Relaxed structures: TiTa4Mo5

In TiTa4Mo5, one Ti atom in 4 was replaced by V or Hf. All runs used one cell of 40 atoms, in which the atoms and the lattice relaxed.

V substituting for Ti in TiTa4Mo5 (P4/mmm), 1 in 4, relaxed in r2SCAN:
{"group": "I4/mmm", "cell": {"a": 6.412, "c": 31.891}, "sites": [["Mo", "8f", 0.25, 0.25, 0.25], ["Mo", "16m", 0.2469, 0.2469, 0.0483], ["Mo", "16m", 0.2498, 0.2498, 0.3511], ["Ta", "4e", 0, 0, 0.0987], ["Ta", "4e", 0, 0, 0.1996], ["Ta", "4e", 0, 0, 0.3005], ["Ta", "4e", 0, 0, 0.4016], ["Ta", "8g", 0, 0.5, 0.0986], ["Ta", "8g", 0, 0.5, 0.1995], ["Ti", "2b", 0, 0, 0.5], ["Ti", "4c", 0, 0.5, 0], ["V", "2a", 0, 0, 0]]}

V substituting for Ti in TiTa4Mo5 (P4/mmm), 1 in 4, relaxed in PBEsol:
{"group": "I4/mmm", "cell": {"a": 6.369, "c": 31.686}, "sites": [["Mo", "8f", 0.25, 0.25, 0.25], ["Mo", "16m", 0.2473, 0.2473, 0.0483], ["Mo", "16m", 0.2498, 0.2498, 0.351], ["Ta", "4e", 0, 0, 0.0986], ["Ta", "4e", 0, 0, 0.1996], ["Ta", "4e", 0, 0, 0.3005], ["Ta", "4e", 0, 0, 0.4016], ["Ta", "8g", 0, 0.5, 0.0986], ["Ta", "8g", 0, 0.5, 0.1995], ["Ti", "2b", 0, 0, 0.5], ["Ti", "4c", 0, 0.5, 0], ["V", "2a", 0, 0, 0]]}

Hf substituting for Ti in TiTa4Mo5 (P4/mmm), 1 in 4, relaxed in r2SCAN:
{"group": "I4/mmm", "cell": {"a": 6.426, "c": 32.112}, "sites": [["Hf", "2a", 0, 0, 0], ["Mo", "8f", 0.25, 0.25, 0.25], ["Mo", "16m", 0.2473, 0.2473, 0.4498], ["Mo", "16m", 0.2498, 0.2498, 0.1498], ["Ta", "4e", 0, 0, 0.1], ["Ta", "4e", 0, 0, 0.2], ["Ta", "4e", 0, 0, 0.3002], ["Ta", "4e", 0, 0, 0.4005], ["Ta", "8g", 0, 0.5, 0.0995], ["Ta", "8g", 0, 0.5, 0.2], ["Ti", "2b", 0, 0, 0.5], ["Ti", "4c", 0, 0.5, 0]]}

Hf substituting for Ti in TiTa4Mo5 (P4/mmm), 1 in 4, relaxed in PBEsol:
{"group": "I4/mmm", "cell": {"a": 6.385, "c": 31.866}, "sites": [["Hf", "2a", 0, 0, 0], ["Mo", "8f", 0.25, 0.25, 0.25], ["Mo", "16m", 0.2474, 0.2474, 0.4501], ["Mo", "16m", 0.2499, 0.2499, 0.1497], ["Ta", "4e", 0, 0, 0.0999], ["Ta", "4e", 0, 0, 0.2], ["Ta", "4e", 0, 0, 0.3002], ["Ta", "4e", 0, 0, 0.4005], ["Ta", "8g", 0, 0.5, 0.0994], ["Ta", "8g", 0, 0.5, 0.1999], ["Ti", "2b", 0, 0, 0.5], ["Ti", "4c", 0, 0.5, 0]]}
